Yb4SO3 (Pm-3m)

This crystal was built from YbTe (Fm-3m) by replacing Te by S, then replacing S by O, then replacing 25% of the O by S in an ordered pattern.

The geometry is from PBE (our DFT code, 420 eV cutoff) under symmetry constraints. Single-point runs followed with the hybrid HSE06 (VASP). Values from the machine-learned potential MACE-MPA-0 follow a separate relaxation.

Computing times, on virtual CPUs of a shared Intel Xeon (Granite Rapids) server
Method | k-points | One run
PBE (our DFT code) | 5×5×5 | 30 s on 1 CPU
revTPSS (VASP) | 5×5×5 | not given
HSE06 (VASP) | 3×3×3 | not given
MACE-MPA-0 | n/a | under 1 s on 1 CPU
One run is the wall time to compute the 8-atom cell from scratch, at fixed geometry with those k-points, plus any analysis of its bands, orbitals and charges, which differs between methods.

The formation energy's elemental references include the S8 molecule. HSE06: The 4f electrons are frozen in the core as in Yb2+, so there are no 4f levels or moments.

The crystal is cubic (Pm-3m). Its primitive cell in JSON:
{"lattice_angstrom": [[-5.0501, 0.0, 0.0], [0.0, 0.0, 5.0501], [0.0, 5.0501, 0.0]], "species": ["S", "O", "O", "O", "Yb", "Yb", "Yb", "Yb"], "fractional": [[0.0, 0.0, 0.0], [0.0, 0.5, 0.5], [0.5, 0.0, 0.5], [0.5, 0.5, 0.0], [0.5, 0.5, 0.5], [0.5, 0.0, 0.0], [0.0, 0.5, 0.0], [0.0, 0.0, 0.5]]}

Band gap (eV): PBE gives 0.00, HSE06 gives 3.95
Formation energy (eV/atom): PBE gives −2.465, MACE-MPA-0 gives −2.794
Volume per atom (Å³): PBE gives 16.10, MACE-MPA-0 gives 15.79
Bulk modulus (GPa): PBE gives 92, MACE-MPA-0 gives 102

It has no band gap in PBE. In VASP, PBE gives a band gap of 2.68 eV and a formation energy of −2.757 eV/atom.

At 0 K, PBE finds no imaginary vibration at the zone centre, though PBE in the program VASP finds it unstable, with imaginary vibration at the zone centre (down to 49i cm⁻¹).